Crystal record: CdGeSi2O7 (C2)

This crystal was built from CdSnSi2O7 (C2; itself made from In2Si2O7 by substitution) by replacing Sn by Ge.

How was it computed?
PBE: plane-wave DFT (VASP), gave the structure
PBE0: hybrid DFT (VASP), at the PBE geometry
MACE-MPA-0: machine-learned potential, relaxed for itself

Computing times, on virtual CPUs of a shared server
Method | k-points | One run
PBE (VASP) | 5×5×6 | 7.2 min on 1 CPU
r2SCAN (VASP) | 5×5×6 | 4.3 min on 4 CPUs
PBE0 (VASP) | 3×3×3 | 5 min on 8 CPUs
MACE-MPA-0 | n/a | under 1 s on 1 CPU
One run is the wall time to compute the 11-atom cell from scratch, at fixed geometry with those k-points, plus any analysis of its bands, orbitals and charges, which differs between methods.

Where are the atoms?
The crystal is monoclinic (C2). Its primitive cell in extended XYZ format, in Å:
11
Lattice="-5.3099 -0.0631 0.0192 1.1453 -5.1853 0.0192 0.6072 0.7652 4.4818" pbc="T T T"
O -3.477 -2.426 3.627
O -1.985 -0.546 0.893
O -4.771 -1.614 1.105
O -3.07 0.529 3.415
O 0.938 -4.397 2.26
O -2.402 -3.051 1.243
O -1.132 -1.451 3.278
Si -0.659 -0.765 1.868
Si -2.962 -3.668 2.652
Cd -0.673 -3.742 0.019
Ge -3.207 -1.731 0.019

Cd has 4 O at 2.19 to 2.23 Å; Si has 4 O at 1.63 to 1.66 Å; Ge has 6 O at 1.91 to 1.97 Å.

What does the calculation predict?
Property | Method and value
Band gap (eV) | PBE gives 2.85, PBE0 gives 5.39
Formation energy (eV/atom) | PBE gives −2.107, MACE-MPA-0 gives −2.276
Volume per atom (Å³) | PBE gives 11.26, MACE-MPA-0 gives 11.28
Bulk modulus (GPa) | MACE-MPA-0 gives 158
Harmonic-mean electron mass (m_e) | PBE gives 0.357

In PBE the gap is indirect; the valence edge is mainly O p; the conduction edge is mainly O s and Ge s.

What is known of its stability?
At 0 K, MACE-MPA-0 finds no imaginary vibration at the zone centre.